Relaxed structures from a DFT study of Ca on Ga's site in GaN (P63mc)

They can include metastable forms and reference structures, such as a clean host or a free molecule. Learned potentials proposed many of the starting structures, and made any amorphous part.

A periodic cell (CaGa35N36, charge -1), relaxed in r2SCAN:
72
Lattice="9.5516 0 0 4.7758 8.2719 0 0 0 10.3689" pbc="T T T"
N 4.78 4.595 1.946
N 9.555 7.351 1.94
N 3.184 1.835 1.955
N 6.373 1.834 1.955
N 7.968 4.593 1.956
N 11.143 4.592 1.956
N 6.372 7.357 1.956
N 12.738 7.356 1.956
N 9.554 1.837 2.228
Ga 1.599 0.917 2.645
Ga 4.778 0.916 2.579
Ga 7.958 0.916 2.645
Ga 3.185 3.674 2.58
Ga 6.373 3.674 2.58
Ga 9.555 3.68 2.645
Ga 4.779 6.436 2.58
Ga 7.964 6.433 2.58
Ga 11.145 6.433 2.58
N 4.784 0.917 4.531
N 3.196 3.682 4.532
N 6.372 3.68 4.532
N 4.783 6.433 4.532
N 7.969 6.437 4.533
N 11.148 6.438 4.532
N 1.618 0.912 4.598
N 7.95 0.912 4.596
N 9.56 3.7 4.597
Ga 3.205 1.847 5.184
Ga 6.362 1.845 5.184
Ga 9.559 1.841 5.193
Ga 4.784 4.599 5.182
Ga 7.957 4.606 5.186
Ga 11.163 4.607 5.185
Ga 6.376 7.343 5.186
Ga 12.74 7.343 5.185
Ga 9.558 7.355 5.182
N 6.35 1.85 7.117
N 3.206 1.85 7.117
N 4.78 4.594 7.135
N 7.943 4.604 7.119
N 11.168 4.603 7.117
N 6.37 7.328 7.119
N 12.74 7.326 7.117
N 9.555 7.351 7.136
N 9.554 1.835 7.165
Ga 7.928 0.897 7.75
Ga 1.629 0.9 7.753
Ga 4.778 0.921 7.786
Ga 3.188 3.675 7.779
Ga 6.372 3.674 7.778
Ga 9.556 3.712 7.754
Ga 4.779 6.433 7.778
Ga 7.96 6.43 7.787
Ga 11.149 6.429 7.787
N 1.813 0.802 9.63
N 7.754 0.799 9.63
N 9.562 3.925 9.63
N 4.782 0.922 9.729
N 3.195 3.68 9.733
N 6.377 3.678 9.733
N 4.783 6.439 9.732
N 7.966 6.435 9.729
N 11.151 6.434 9.73
Ga 9.558 7.355 10.348
Ga 3.209 1.827 10.358
Ga 6.355 1.824 10.359
Ca 9.553 1.836 10.354
Ga 4.785 4.6 10.362
Ga 7.973 4.622 10.359
Ga 11.148 4.62 10.359
Ga 6.4 7.349 10.359
Ga 12.719 7.347 10.359

A periodic cell (CaGa35N36, charge +1, atomic moments summing to 1.5 μB), relaxed in r2SCAN:
72
Lattice="9.5516 0 0 4.7758 8.2719 0 0 0 10.3689" pbc="T T T"
Ga 3.229 1.859 0.021
Ga 6.321 1.856 0.023
Ga 4.787 4.604 0.002
Ga 7.943 4.632 0.021
Ga 11.184 4.626 0.021
Ga 6.394 7.323 0.022
Ga 12.727 7.304 0.024
Ga 9.556 7.356 0.001
N 4.782 4.597 1.947
N 9.557 7.353 1.945
N 3.188 1.839 1.962
N 6.372 1.837 1.962
N 7.969 4.596 1.965
N 11.147 4.595 1.963
N 6.375 7.356 1.964
N 12.74 7.355 1.963
N 9.557 1.835 2.165
Ga 1.605 0.916 2.641
Ga 4.779 0.914 2.596
Ga 7.959 0.915 2.642
Ga 3.194 3.68 2.596
Ga 6.371 3.68 2.596
Ga 9.558 3.679 2.642
Ga 4.783 6.431 2.596
Ga 7.97 6.437 2.598
Ga 11.143 6.436 2.596
N 4.784 0.917 4.539
N 3.198 3.684 4.539
N 6.372 3.683 4.54
N 4.785 6.432 4.539
N 7.97 6.437 4.542
N 11.148 6.438 4.54
N 1.61 0.917 4.595
N 7.959 0.917 4.596
N 9.561 3.688 4.598
Ga 6.361 1.849 5.174
Ga 9.561 1.838 5.196
Ga 3.207 1.851 5.174
Ga 4.785 4.599 5.185
Ga 7.956 4.605 5.179
Ga 11.166 4.606 5.175
Ga 6.376 7.34 5.178
Ga 12.743 7.338 5.172
Ga 9.559 7.356 5.182
N 3.205 1.852 7.115
N 6.349 1.851 7.116
N 4.78 4.594 7.14
N 7.945 4.601 7.123
N 11.166 4.599 7.119
N 6.37 7.327 7.12
N 12.74 7.324 7.116
N 9.555 7.35 7.136
N 9.553 1.829 7.201
Ga 1.648 0.887 7.726
Ga 7.909 0.885 7.708
Ga 9.556 3.721 7.72
Ga 4.776 0.917 7.76
Ga 3.193 3.676 7.77
Ga 6.368 3.677 7.769
Ga 4.781 6.429 7.769
Ga 7.964 6.43 7.764
Ga 11.145 6.428 7.761
N 1.854 0.788 9.634
N 7.678 0.759 9.621
N 9.567 3.972 9.63
N 4.777 0.911 9.714
N 3.197 3.684 9.73
N 6.381 3.679 9.731
N 4.785 6.445 9.729
N 7.974 6.441 9.717
N 11.138 6.441 9.714
Ca 9.533 1.823 10.281

A periodic cell (CaGa35N36, atomic moments summing to 0.8 μB), relaxed in r2SCAN:
72
Lattice="9.5516 0 0 4.7758 8.2719 0 0 0 10.3689" pbc="T T T"
Ga 3.22 1.858 0.015
Ga 6.316 1.86 0.024
Ga 4.797 4.61 0
Ga 7.981 4.627 0.008
Ga 11.167 4.61 0.011
Ga 6.413 7.344 0.01
Ga 12.723 7.298 0.022
N 4.787 4.601 1.946
N 9.558 7.354 1.943
N 3.19 1.842 1.963
N 6.372 1.839 1.964
N 7.971 4.597 1.962
N 11.151 4.596 1.962
N 6.377 7.36 1.962
N 12.74 7.355 1.963
N 9.553 1.836 2.143
Ga 1.593 0.926 2.635
Ga 4.777 0.914 2.593
Ga 7.967 0.922 2.642
Ga 3.195 3.682 2.591
Ga 6.377 3.684 2.591
Ga 9.559 3.671 2.633
Ga 4.787 6.437 2.592
Ga 7.969 6.436 2.592
Ga 11.142 6.433 2.593
N 4.782 0.917 4.538
N 3.2 3.685 4.537
N 6.373 3.683 4.538
N 4.786 6.434 4.538
N 7.97 6.438 4.54
N 11.147 6.438 4.538
N 1.61 0.919 4.593
N 7.955 0.916 4.595
N 9.561 3.689 4.592
Ga 6.36 1.849 5.173
Ga 9.559 1.842 5.202
Ga 3.202 1.851 5.176
Ga 4.786 4.601 5.186
Ga 7.961 4.605 5.182
Ga 11.162 4.603 5.178
Ga 6.378 7.347 5.182
Ga 12.741 7.34 5.174
Ga 9.558 7.355 5.184
N 3.202 1.854 7.115
N 6.343 1.853 7.115
N 4.783 4.597 7.141
N 7.949 4.602 7.122
N 11.167 4.596 7.117
N 6.373 7.333 7.122
N 12.737 7.32 7.116
N 9.555 7.351 7.138
N 9.546 1.829 7.201
Ga 1.641 0.896 7.743
Ga 7.906 0.886 7.701
Ga 4.77 0.919 7.769
Ga 3.192 3.679 7.777
Ga 6.374 3.68 7.773
Ga 9.558 3.724 7.754
Ga 4.784 6.434 7.772
Ga 7.962 6.429 7.78
Ga 11.143 6.421 7.772
N 7.649 0.744 9.612
N 1.844 0.811 9.64
N 9.58 3.918 9.647
N 4.779 0.915 9.72
N 3.21 3.692 9.733
N 6.389 3.681 9.732
N 7.97 6.434 9.726
N 11.143 6.433 9.721
N 4.792 6.455 9.732
Ca 9.506 1.789 10.259
Ga 9.554 7.351 10.362

A periodic cell (CaGa69N70, charge -1), relaxed in r2SCAN:
140
Lattice="9.5516 5.5146 -5.1844 3.1839 11.0292 5.1844 11.1435 -2.7573 5.1844" pbc="T T T"
N 7.955 4.592 -3.225
N 11.144 4.595 -3.226
N 9.551 7.353 -2.981
Ga 6.369 3.675 -2.584
Ga 9.55 3.685 -2.593
Ga 7.952 6.43 -2.548
Ga 11.149 6.431 -2.546
N 18.861 3.536 -0.727
N 6.369 3.675 -0.628
N 9.545 3.682 -0.637
N 12.716 3.677 -0.64
N 15.855 3.672 -0.635
N 7.94 6.422 -0.592
N 11.166 6.419 -0.589
N 14.328 6.436 -0.627
N 9.551 9.217 -0.588
N 12.731 9.188 -0.63
N 11.147 11.947 -0.627
Ga 3.233 1.819 -0.003
Ga 6.398 1.841 0.015
Ga 9.556 1.845 -0.006
Ga 12.745 1.842 -0.008
Ga 4.775 4.595 0.008
Ga 7.955 4.592 0.02
Ga 11.136 4.586 0.02
Ga 14.297 4.596 0.008
Ga 17.461 4.573 -0.005
Ga 6.362 7.351 0.02
Ga 9.553 7.353 -0.016
Ga 12.74 7.354 0.02
Ga 15.924 7.353 0.006
Ga 7.949 10.108 0.02
Ga 11.147 10.114 0.02
Ga 14.32 10.106 0.008
Ga 12.738 12.871 0.007
N 9.534 1.852 1.934
N 12.758 1.854 1.932
N 4.769 -0.916 1.954
N 3.188 1.838 1.962
N 6.37 1.843 1.967
N 15.924 1.842 1.959
N 1.593 4.601 1.963
N 4.776 4.596 1.963
N 7.956 4.595 1.969
N 11.142 4.588 1.971
N 14.326 4.602 1.958
N 17.505 4.594 1.959
N 6.364 7.351 1.969
N 9.553 7.354 1.952
N 12.742 7.359 1.971
N 15.923 7.359 1.96
N 19.103 7.354 1.959
N 7.952 10.113 1.971
N 11.152 10.114 1.971
N 14.328 10.111 1.96
N 17.507 10.113 1.964
N 9.556 12.864 1.958
N 12.742 12.868 1.96
N 15.92 12.863 1.964
Ga 4.776 0.921 2.602
Ga 7.964 0.918 2.597
Ga 14.329 0.921 2.594
Ga 11.146 0.971 2.581
Ga 3.178 3.674 2.596
Ga 6.366 3.678 2.605
Ga 9.546 3.676 2.611
Ga 12.741 3.679 2.609
Ga 15.918 3.679 2.6
Ga 4.776 6.433 2.605
Ga 7.962 6.436 2.596
Ga 11.142 6.434 2.592
Ga 14.334 6.436 2.598
Ga 17.517 6.43 2.591
Ga 20.695 6.441 2.639
Ga 6.364 9.188 2.611
Ga 9.551 9.191 2.592
Ga 12.741 9.195 2.611
Ga 15.918 9.195 2.606
Ga 19.103 9.187 2.594
Ga 14.329 11.946 2.606
Ga 7.964 11.952 2.609
Ga 11.148 11.954 2.599
Ga 17.517 11.952 2.597
Ga 15.915 14.709 2.594
N 11.147 1.193 4.46
N 11.144 6.439 4.543
N 14.34 6.446 4.543
N 17.514 6.425 4.547
N 9.557 9.187 4.543
N 19.095 9.173 4.545
N 5.017 11.812 4.459
N 17.512 11.948 4.54
N 20.66 11.894 4.549
N 11.162 11.952 4.543
N 7.96 0.918 4.552
N 14.33 0.92 4.551
N 6.363 3.68 4.558
N 9.525 3.725 4.557
N 12.767 3.732 4.556
N 15.92 3.677 4.556
N 4.777 6.427 4.558
N 7.965 6.436 4.55
N 6.398 9.143 4.557
N 3.184 9.191 4.552
N 12.744 9.195 4.562
N 15.919 9.197 4.559
N 8.025 11.946 4.556
N 14.333 11.944 4.559
Ca 11.141 -0.922 5.144
Ga 9.548 1.885 5.181
Ga 12.743 1.89 5.181
Ga 7.948 4.611 5.196
Ga 11.145 4.601 5.184
Ga 14.345 4.62 5.199
Ga 6.376 7.334 5.196
Ga 12.739 7.347 5.176
Ga 9.557 7.355 5.188
Ga 15.927 7.353 5.178
Ga 4.815 10.083 5.181
Ga 7.966 10.109 5.184
Ga 11.141 10.116 5.177
Ga 14.33 10.112 5.227
Ga 17.52 10.116 5.176
Ga 20.681 10.084 5.193
Ga 22.243 12.835 5.18
Ga 19.1 12.865 5.187
N 11.142 4.589 7.139
N 12.733 7.326 7.115
N 15.922 7.331 7.118
N 9.555 7.355 7.141
N 11.119 10.122 7.116
N 17.536 10.122 7.116
N 14.332 4.596 7.151
N 14.327 10.11 7.193
Ga 12.736 3.677 7.787
Ga 11.142 6.426 7.785
Ga 14.328 6.438 7.782
Ga 9.543 9.195 7.785
Ga 12.688 9.164 7.762
Ga 15.965 9.168 7.765

A periodic cell (CaGa69N70, atomic moments summing to 0.8 μB), relaxed in r2SCAN:
140
Lattice="9.5516 5.5146 -5.1844 3.1839 11.0292 5.1844 11.1435 -2.7573 5.1844" pbc="T T T"
N 7.957 4.591 -3.225
N 11.148 4.597 -3.226
N 9.549 7.353 -3.044
Ga 6.367 3.674 -2.58
Ga 9.557 3.682 -2.589
Ga 7.96 6.434 -2.553
Ga 11.145 6.439 -2.559
N 18.788 3.493 -0.751
N 6.374 3.677 -0.63
N 9.55 3.683 -0.638
N 12.723 3.676 -0.641
N 15.857 3.667 -0.641
N 7.948 6.426 -0.602
N 11.165 6.425 -0.601
N 14.332 6.439 -0.627
N 9.556 9.212 -0.601
N 12.738 9.191 -0.629
N 11.153 11.947 -0.626
Ga 3.236 1.83 0.007
Ga 6.398 1.844 0.014
Ga 9.557 1.846 -0.006
Ga 12.746 1.843 -0.008
Ga 4.782 4.598 0.01
Ga 7.96 4.596 0.017
Ga 11.139 4.593 0.014
Ga 14.293 4.606 0.011
Ga 17.428 4.598 0.015
Ga 6.369 7.352 0.018
Ga 9.557 7.355 -0.01
Ga 12.74 7.358 0.017
Ga 15.924 7.359 0.007
Ga 7.958 10.106 0.015
Ga 11.152 10.11 0.017
Ga 14.326 10.107 0.009
Ga 12.746 12.867 0.008
N 9.537 1.854 1.937
N 12.759 1.853 1.934
N 4.771 -0.914 1.953
N 3.192 1.841 1.965
N 6.372 1.843 1.967
N 15.925 1.841 1.957
N 1.598 4.601 1.965
N 4.779 4.598 1.962
N 7.958 4.598 1.965
N 11.146 4.591 1.966
N 14.33 4.601 1.957
N 17.506 4.596 1.959
N 6.369 7.351 1.965
N 9.556 7.355 1.952
N 12.744 7.359 1.969
N 15.926 7.359 1.96
N 19.106 7.356 1.959
N 7.957 10.114 1.966
N 11.153 10.114 1.97
N 14.332 10.112 1.962
N 17.511 10.113 1.964
N 9.558 12.866 1.957
N 12.745 12.87 1.96
N 15.923 12.864 1.964
Ga 4.777 0.923 2.602
Ga 7.963 0.923 2.593
Ga 14.331 0.921 2.597
Ga 11.148 0.983 2.58
Ga 3.185 3.677 2.6
Ga 6.369 3.681 2.604
Ga 9.548 3.684 2.604
Ga 12.742 3.682 2.607
Ga 15.917 3.677 2.604
Ga 4.781 6.433 2.604
Ga 7.966 6.437 2.595
Ga 11.145 6.436 2.59
Ga 14.336 6.437 2.595
Ga 17.519 6.436 2.595
Ga 20.7 6.433 2.625
Ga 6.372 9.185 2.605
Ga 9.554 9.191 2.59
Ga 12.744 9.196 2.607
Ga 15.92 9.196 2.606
Ga 19.106 9.189 2.593
Ga 14.332 11.946 2.606
Ga 7.967 11.951 2.609
Ga 11.151 11.955 2.596
Ga 17.518 11.951 2.593
Ga 15.919 14.708 2.593
N 11.156 1.184 4.469
N 11.148 6.438 4.542
N 14.344 6.443 4.541
N 17.518 6.428 4.546
N 9.559 9.188 4.542
N 19.1 9.178 4.543
N 5.014 11.823 4.466
N 17.514 11.947 4.539
N 20.66 11.898 4.543
N 11.163 11.955 4.542
N 7.968 0.917 4.551
N 14.337 0.922 4.551
N 6.368 3.68 4.556
N 9.534 3.721 4.553
N 12.768 3.724 4.554
N 15.925 3.679 4.555
N 4.781 6.429 4.557
N 7.969 6.436 4.55
N 6.401 9.147 4.553
N 3.19 9.197 4.552
N 12.748 9.196 4.565
N 15.92 9.197 4.562
N 8.022 11.95 4.555
N 14.336 11.943 4.562
Ca 11.094 -0.952 5.078
Ga 9.553 1.887 5.19
Ga 12.757 1.883 5.193
Ga 7.951 4.61 5.196
Ga 11.152 4.6 5.183
Ga 14.349 4.616 5.199
Ga 6.378 7.334 5.195
Ga 12.745 7.344 5.165
Ga 9.56 7.356 5.184
Ga 15.931 7.35 5.178
Ga 4.824 10.084 5.189
Ga 7.969 10.113 5.182
Ga 11.141 10.12 5.165
Ga 14.334 10.113 5.224
Ga 17.523 10.114 5.177
Ga 20.69 10.074 5.196
Ga 22.251 12.792 5.201
Ga 19.095 12.861 5.19
N 11.147 4.588 7.137
N 12.734 7.322 7.113
N 15.925 7.331 7.12
N 9.557 7.354 7.138
N 11.116 10.123 7.112
N 17.536 10.122 7.118
N 14.334 4.596 7.151
N 14.324 10.107 7.211
Ga 12.678 9.158 7.716
Ga 12.741 3.676 7.788
Ga 11.139 6.42 7.775
Ga 14.334 6.434 7.779
Ga 9.538 9.193 7.775
Ga 15.977 9.162 7.763

A periodic cell (CaGa35N36, charge +1, net moment 2 μB), relaxed in HSE06:
72
Lattice="9.5516 0 0 4.7758 8.2719 0 0 0 10.3689" pbc="T T T"
Ga 3.242 1.862 0.039
Ga 6.323 1.856 0.036
Ga 4.783 4.6 0.006
Ga 7.914 4.637 0.04
Ga 11.203 4.634 0.041
Ga 6.387 7.301 0.034
Ga 12.728 7.304 0.033
Ga 9.56 7.355 0.007
N 4.779 4.594 1.948
N 9.555 7.351 1.947
N 3.186 1.838 1.969
N 6.368 1.837 1.968
N 7.963 4.594 1.97
N 11.146 4.592 1.97
N 6.371 7.352 1.967
N 12.738 7.351 1.966
N 9.554 1.837 2.1
Ga 1.587 0.923 2.636
Ga 4.778 0.911 2.603
Ga 7.97 0.922 2.634
Ga 3.193 3.678 2.603
Ga 6.365 3.677 2.602
Ga 9.555 3.664 2.638
Ga 4.779 6.428 2.601
Ga 7.969 6.437 2.604
Ga 11.141 6.436 2.603
N 4.784 0.917 4.543
N 3.198 3.683 4.544
N 6.371 3.683 4.543
N 4.785 6.43 4.542
N 7.972 6.439 4.544
N 11.148 6.439 4.543
N 1.609 0.916 4.592
N 7.96 0.917 4.59
N 9.56 3.688 4.594
Ga 3.205 1.847 5.173
Ga 6.363 1.848 5.172
Ga 9.56 1.839 5.19
Ga 4.784 4.599 5.188
Ga 7.955 4.606 5.173
Ga 11.165 4.606 5.172
Ga 6.376 7.341 5.174
Ga 12.743 7.341 5.172
Ga 9.56 7.356 5.181
N 3.208 1.85 7.118
N 6.351 1.85 7.117
N 4.779 4.594 7.146
N 7.941 4.604 7.12
N 11.168 4.604 7.119
N 6.37 7.326 7.12
N 12.74 7.327 7.117
N 9.555 7.351 7.138
N 9.555 1.833 7.224
Ga 1.651 0.885 7.699
Ga 7.908 0.886 7.701
Ga 9.555 3.732 7.683
Ga 4.78 0.918 7.759
Ga 3.191 3.676 7.767
Ga 6.368 3.675 7.767
Ga 4.779 6.431 7.768
Ga 7.964 6.433 7.758
Ga 11.148 6.433 7.759
N 1.871 0.771 9.63
N 7.702 0.772 9.635
N 9.561 4.002 9.625
N 4.779 0.908 9.719
N 3.19 3.677 9.732
N 6.377 3.674 9.733
N 4.781 6.442 9.733
N 7.979 6.438 9.72
N 11.137 6.436 9.719
Ca 9.553 1.839 10.237

A periodic cell (CaGa35N36, charge -1), relaxed in HSE06:
72
Lattice="9.5516 0 0 4.7758 8.2719 0 0 0 10.3689" pbc="T T T"
N 4.78 4.595 1.946
N 9.554 7.351 1.943
N 3.183 1.835 1.955
N 6.375 1.834 1.955
N 7.967 4.591 1.956
N 11.144 4.591 1.955
N 6.371 7.356 1.956
N 12.739 7.356 1.955
N 9.554 1.836 2.206
Ga 1.596 0.918 2.642
Ga 4.779 0.917 2.581
Ga 7.961 0.917 2.642
Ga 3.186 3.674 2.581
Ga 6.373 3.674 2.581
Ga 9.555 3.676 2.642
Ga 4.779 6.436 2.582
Ga 7.963 6.432 2.582
Ga 11.146 6.432 2.58
N 4.784 0.916 4.533
N 3.196 3.682 4.534
N 6.373 3.682 4.534
N 4.785 6.433 4.535
N 7.972 6.439 4.534
N 11.147 6.439 4.533
N 1.622 0.91 4.595
N 7.946 0.909 4.595
N 9.56 3.704 4.596
Ga 3.206 1.846 5.185
Ga 6.361 1.846 5.185
Ga 9.559 1.841 5.182
Ga 4.784 4.599 5.183
Ga 7.958 4.608 5.186
Ga 11.163 4.608 5.185
Ga 6.379 7.343 5.186
Ga 12.74 7.341 5.185
Ga 9.559 7.356 5.187
N 3.208 1.851 7.118
N 6.349 1.85 7.118
N 4.78 4.595 7.137
N 7.941 4.604 7.12
N 11.17 4.604 7.119
N 6.369 7.328 7.12
N 12.739 7.326 7.118
N 9.554 7.351 7.141
N 9.553 1.836 7.159
Ga 7.927 0.898 7.749
Ga 1.629 0.9 7.751
Ga 4.778 0.922 7.791
Ga 3.188 3.676 7.78
Ga 6.371 3.674 7.78
Ga 9.556 3.713 7.752
Ga 4.779 6.434 7.779
Ga 7.959 6.43 7.791
Ga 11.149 6.429 7.791
N 1.795 0.811 9.632
N 7.772 0.809 9.633
N 9.561 3.905 9.632
N 4.782 0.924 9.734
N 3.192 3.679 9.736
N 6.379 3.676 9.736
N 4.783 6.442 9.735
N 7.963 6.433 9.733
N 11.153 6.433 9.734
Ca 9.552 1.835 10.347
Ga 9.558 7.354 10.348
Ga 3.204 1.821 10.356
Ga 6.359 1.819 10.356
Ga 4.785 4.599 10.361
Ga 7.979 4.62 10.357
Ga 11.141 4.619 10.356
Ga 6.401 7.354 10.356
Ga 12.716 7.352 10.356

A periodic cell (CaGa35N36, net moment 1 μB), relaxed in HSE06:
72
Lattice="9.5516 0 0 4.7758 8.2719 0 0 0 10.3689" pbc="T T T"
Ga 3.211 1.849 0.007
Ga 6.3 1.879 0.04
Ga 4.795 4.611 0
Ga 7.989 4.628 0.004
Ga 11.158 4.603 0.003
Ga 6.421 7.35 0.005
Ga 12.725 7.273 0.036
N 4.788 4.602 1.947
N 9.561 7.355 1.943
N 3.193 1.843 1.959
N 6.377 1.842 1.973
N 7.975 4.598 1.96
N 11.152 4.596 1.958
N 6.38 7.361 1.96
N 12.743 7.358 1.97
N 9.554 1.835 2.134
Ga 1.595 0.928 2.629
Ga 4.777 0.915 2.593
Ga 3.195 3.683 2.587
Ga 6.381 3.691 2.593
Ga 9.562 3.668 2.627
Ga 4.795 6.438 2.592
Ga 7.971 6.436 2.59
Ga 11.142 6.431 2.593
Ga 7.973 0.925 2.65
N 4.785 0.92 4.538
N 3.204 3.687 4.535
N 6.377 3.687 4.54
N 4.79 6.437 4.539
N 7.976 6.44 4.538
N 11.151 6.438 4.539
N 1.614 0.92 4.589
N 7.956 0.916 4.602
N 9.565 3.69 4.588
Ga 9.565 1.844 5.199
Ga 3.203 1.852 5.175
Ga 6.36 1.853 5.173
Ga 4.788 4.603 5.185
Ga 7.967 4.607 5.181
Ga 11.165 4.602 5.177
Ga 6.384 7.349 5.18
Ga 12.744 7.337 5.174
Ga 9.562 7.357 5.182
N 3.204 1.855 7.114
N 6.343 1.855 7.117
N 4.785 4.599 7.141
N 7.951 4.603 7.12
N 11.168 4.597 7.116
N 6.375 7.333 7.119
N 12.738 7.32 7.118
N 9.557 7.352 7.137
N 9.549 1.829 7.205
Ga 7.911 0.89 7.67
Ga 1.649 0.894 7.751
Ga 4.769 0.92 7.768
Ga 3.193 3.68 7.776
Ga 6.377 3.684 7.772
Ga 9.56 3.727 7.76
Ga 4.788 6.436 7.772
Ga 7.963 6.43 7.781
Ga 11.143 6.42 7.771
N 7.635 0.738 9.608
N 1.819 0.821 9.647
N 4.794 0.915 9.721
N 3.21 3.689 9.733
N 6.391 3.684 9.733
N 9.575 3.888 9.654
N 7.972 6.433 9.727
N 11.148 6.438 9.723
N 4.793 6.459 9.733
Ca 9.494 1.778 10.264
Ga 9.553 7.348 10.36

A periodic cell (CaGa35N36, charge +1, net moment 2 μB), relaxed in DD-RSH-CAM:
72
Lattice="9.5516 0 0 4.7758 8.2719 0 0 0 10.3689" pbc="T T T"
Ga 6.354 1.82 0.013
Ga 4.78 4.596 0.004
Ga 7.889 4.641 0.043
Ga 6.376 7.263 0.042
Ga 12.714 7.348 0.013
Ga 9.555 7.354 0.005
Ga 3.278 1.874 0.057
Ga 11.221 4.658 0.056
N 4.775 4.592 1.949
N 3.183 1.836 1.98
N 6.366 1.831 1.962
N 7.96 4.589 1.97
N 11.143 4.592 1.979
N 9.549 7.348 1.95
N 6.365 7.352 1.969
N 12.732 7.351 1.962
N 9.558 1.839 2.088
Ga 1.581 0.923 2.64
Ga 4.785 0.908 2.604
Ga 7.97 0.922 2.618
Ga 3.191 3.679 2.61
Ga 6.36 3.667 2.599
Ga 9.552 3.662 2.641
Ga 4.766 6.428 2.598
Ga 7.966 6.434 2.603
Ga 11.141 6.443 2.604
N 4.784 0.914 4.546
N 3.195 3.682 4.548
N 6.366 3.679 4.544
N 4.779 6.429 4.544
N 7.97 6.437 4.543
N 11.145 6.441 4.546
N 1.609 0.915 4.598
N 7.959 0.917 4.583
N 9.558 3.69 4.599
Ga 3.208 1.847 5.17
Ga 6.366 1.842 5.179
Ga 9.552 1.835 5.18
Ga 4.782 4.598 5.19
Ga 7.947 4.605 5.167
Ga 11.164 4.611 5.171
Ga 6.372 7.334 5.167
Ga 12.74 7.347 5.178
Ga 9.556 7.354 5.187
N 3.208 1.849 7.118
N 6.354 1.846 7.123
N 4.776 4.593 7.149
N 7.936 4.602 7.118
N 11.166 4.606 7.12
N 6.365 7.322 7.116
N 9.55 7.348 7.145
N 12.738 7.332 7.123
N 9.555 1.834 7.221
Ga 1.642 0.887 7.643
Ga 9.552 3.727 7.644
Ga 4.782 0.918 7.766
Ga 7.904 0.884 7.754
Ga 3.188 3.676 7.766
Ga 6.364 3.67 7.771
Ga 4.771 6.429 7.771
Ga 7.958 6.429 7.76
Ga 11.148 6.436 7.766
N 1.907 0.747 9.61
N 9.561 4.026 9.613
N 7.788 0.82 9.663
N 4.763 0.909 9.722
N 3.18 3.673 9.735
N 6.37 3.666 9.734
N 4.77 6.439 9.734
N 7.97 6.435 9.721
N 11.131 6.429 9.722
Ca 9.618 1.869 10.225

A periodic cell (CaGa35N36, charge -1), relaxed in DD-RSH-CAM:
72
Lattice="9.5516 0 0 4.7758 8.2719 0 0 0 10.3689" pbc="T T T"
N 4.78 4.595 1.947
N 9.554 7.351 1.943
N 3.182 1.835 1.955
N 6.375 1.834 1.955
N 7.967 4.591 1.956
N 11.143 4.59 1.955
N 6.371 7.357 1.956
N 12.739 7.356 1.955
N 9.553 1.836 2.205
Ga 1.596 0.918 2.644
Ga 4.779 0.918 2.58
Ga 7.961 0.917 2.644
Ga 3.186 3.674 2.58
Ga 6.374 3.674 2.581
Ga 9.555 3.676 2.644
Ga 4.779 6.436 2.581
Ga 7.963 6.432 2.581
Ga 11.146 6.432 2.58
N 4.784 0.917 4.534
N 3.197 3.682 4.534
N 6.373 3.682 4.535
N 4.785 6.433 4.535
N 7.972 6.439 4.535
N 11.147 6.439 4.533
N 1.622 0.91 4.597
N 7.945 0.909 4.597
N 9.561 3.705 4.597
Ga 3.206 1.846 5.185
Ga 6.361 1.846 5.184
Ga 9.559 1.841 5.18
Ga 4.784 4.599 5.182
Ga 7.958 4.608 5.186
Ga 11.163 4.608 5.185
Ga 6.379 7.343 5.186
Ga 12.74 7.341 5.184
Ga 9.559 7.356 5.186
N 3.208 1.851 7.119
N 6.349 1.85 7.118
N 4.78 4.595 7.138
N 7.941 4.604 7.12
N 11.17 4.604 7.119
N 6.369 7.327 7.12
N 12.739 7.326 7.118
N 9.554 7.351 7.141
N 9.553 1.835 7.16
Ga 1.63 0.9 7.75
Ga 7.927 0.897 7.748
Ga 4.778 0.922 7.79
Ga 3.188 3.676 7.779
Ga 6.371 3.674 7.779
Ga 9.556 3.714 7.751
Ga 4.779 6.434 7.779
Ga 7.959 6.43 7.79
Ga 11.149 6.429 7.79
N 1.792 0.813 9.633
N 7.777 0.812 9.633
N 9.561 3.901 9.633
N 4.782 0.924 9.735
N 3.192 3.679 9.736
N 6.38 3.676 9.736
N 4.783 6.442 9.736
N 7.964 6.433 9.734
N 11.153 6.433 9.735
Ca 9.553 1.836 10.348
Ga 9.558 7.354 10.347
Ga 3.205 1.82 10.354
Ga 6.359 1.818 10.355
Ga 4.785 4.599 10.36
Ga 7.979 4.621 10.355
Ga 11.14 4.619 10.355
Ga 6.402 7.354 10.355
Ga 12.715 7.352 10.355
